Relaxed structures: SrTiO3

In SrTiO3, one Ti atom in 7 was replaced by Fe, In or Bi. All runs used one cell of 35 atoms, in which the atoms and the lattice relaxed.

Fe substituting for Ti in SrTiO3 (R3m), 1 in 7, spin-polarized, relaxed in PBE:
{"group": "R3", "cell": {"a": 14.716, "c": 6.843}, "sites": [["Fe", "3a", 0, 0, 0.495], ["O", "9b", 0.0007, 0.5003, 0.0136], ["O", "9b", 0.0229, 0.9054, 0.3491], ["O", "9b", 0.0235, 0.4047, 0.3466], ["O", "9b", 0.0712, 0.2135, 0.0133], ["O", "9b", 0.0722, 0.7148, 0.0149], ["O", "9b", 0.1186, 0.0236, 0.6789], ["O", "9b", 0.1902, 0.738, 0.6795], ["Sr", "3a", 0, 0, 0.9977], ["Sr", "9b", 0.0473, 0.8115, 0.6607], ["Sr", "9b", 0.1447, 0.431, 0.9967], ["Ti", "9b", 0.0479, 0.8094, 0.1579], ["Ti", "9b", 0.1427, 0.4285, 0.4921]]}

In substituting for Ti in SrTiO3 (R3m), 1 in 7, relaxed in PBE:
{"group": "R3", "cell": {"a": 14.899, "c": 6.916}, "sites": [["In", "3a", 0, 0, 0.4949], ["O", "9b", 0.002, 0.5002, 0.9896], ["O", "9b", 0.0198, 0.1224, 0.3083], ["O", "9b", 0.0219, 0.6212, 0.3253], ["O", "9b", 0.0682, 0.3549, 0.9847], ["O", "9b", 0.0736, 0.8564, 0.9896], ["O", "9b", 0.1268, 0.1044, 0.6659], ["O", "9b", 0.1894, 0.4484, 0.6546], ["Sr", "3a", 0, 0, 0.9989], ["Sr", "9b", 0.049, 0.2398, 0.6719], ["Sr", "9b", 0.1398, 0.7141, 0.0027], ["Ti", "9b", 0.0484, 0.2405, 0.1703], ["Ti", "9b", 0.1433, 0.7132, 0.505]]}

Bi substituting for Ti in SrTiO3 (R3m), 1 in 7, spin-polarized, relaxed in PBE:
{"group": "R3", "cell": {"a": 14.997, "c": 6.988}, "sites": [["Bi", "3a", 0, 0, 0.4942], ["O", "9b", 0.0009, 0.1131, 0.2917], ["O", "9b", 0.0112, 0.5069, 0.9899], ["O", "9b", 0.0173, 0.6189, 0.3339], ["O", "9b", 0.0687, 0.3539, 0.9859], ["O", "9b", 0.0713, 0.8597, 0.9919], ["O", "9b", 0.1315, 0.1154, 0.652], ["O", "9b", 0.1864, 0.4465, 0.6371], ["Sr", "3a", 0, 0, 0.0054], ["Sr", "9b", 0.0523, 0.2448, 0.6793], ["Sr", "9b", 0.1356, 0.7162, 0.0133], ["Ti", "9b", 0.0489, 0.2418, 0.1725], ["Ti", "9b", 0.1424, 0.7128, 0.5186]]}
